Computed properties of MgZnSe2 (I-42d)

The starting structure is a calculated one from the Alexandria database (agm002851575).

We optimised the atoms and lattice with plane-wave HSE06 in VASP, keeping the symmetry. We then ran OFR2 (VASP) on the result. For comparison we relaxed it with r2SCAN (VASP) and the machine-learned potential PET-OMat-S.

Computing times, on virtual CPUs of a shared Intel Xeon server
Method | k-points | One run
HSE06 (VASP) | 3×3×3 | 8.2 min on 4 CPUs
r2SCAN (VASP) | 6×6×6 | 4 min on 4 CPUs
OFR2 (VASP) | 6×6×6 | 4 min on 2 CPUs
PET-OMat-S | n/a | under 1 s on 1 CPU
One run is the wall time to compute the 8-atom cell from scratch, at fixed geometry with those k-points, plus any analysis of its bands, orbitals and charges, which differs between methods. Semilocal runs correct the energies, forces and stresses of HSE06 (VASP) for a coarse k-mesh, and a single run's time leaves them out.

OFR2 is an orbital-free form of r2SCAN, made for metals, which takes the density's Laplacian in place of the kinetic energy density. OFR2 typically makes a semiconductor's gap 1.0 eV too narrow. The HSE06 k-mesh is coarse, which can put its gap about 0.05 eV off.

The crystal is tetragonal (I-42d). Its primitive cell in extended XYZ format, in Å:
8
Lattice="-2.9161 2.9161 5.8021 2.9161 -2.9161 5.8021 2.9161 2.9161 -5.8021" pbc="T T T"
Mg 0 2.916 2.901
Mg 0 0 0
Zn 2.916 0 2.901
Zn 0 0 5.802
Se 1.458 1.379 4.352
Se 4.295 1.458 1.451
Se 1.458 1.537 -1.451
Se -1.379 1.458 7.253

Mg has 4 Se at 2.57 Å; Zn has 4 Se at 2.48 Å.

Property | Method and value
Band gap (eV) | HSE06 gives 2.99, r2SCAN gives 2.59, OFR2 gives 2.12
Formation energy (eV/atom) | HSE06 gives −1.134, r2SCAN gives −1.147, PET-OMat-S gives −0.973
Volume per atom (Å³) | HSE06 gives 24.67, r2SCAN gives 24.44, PET-OMat-S gives 25.27
Bulk modulus (GPa) | PET-OMat-S gives 50
Harmonic-mean electron mass (m_e) | r2SCAN gives 0.176
Harmonic-mean hole mass (m_e) | r2SCAN gives 0.42
Shear modulus (GPa) | PET-OMat-S gives 21
Debye temperature from elasticity (K) | PET-OMat-S gives 259
Highest TO phonon at Γ (cm⁻¹) | PET-OMat-S gives 284

In HSE06 the gap is direct; the valence edge is mainly Se p; the conduction edge is mainly Se s and Zn s.

At 0 K, PBEsol in the program VASP finds no imaginary vibration at the zone centre.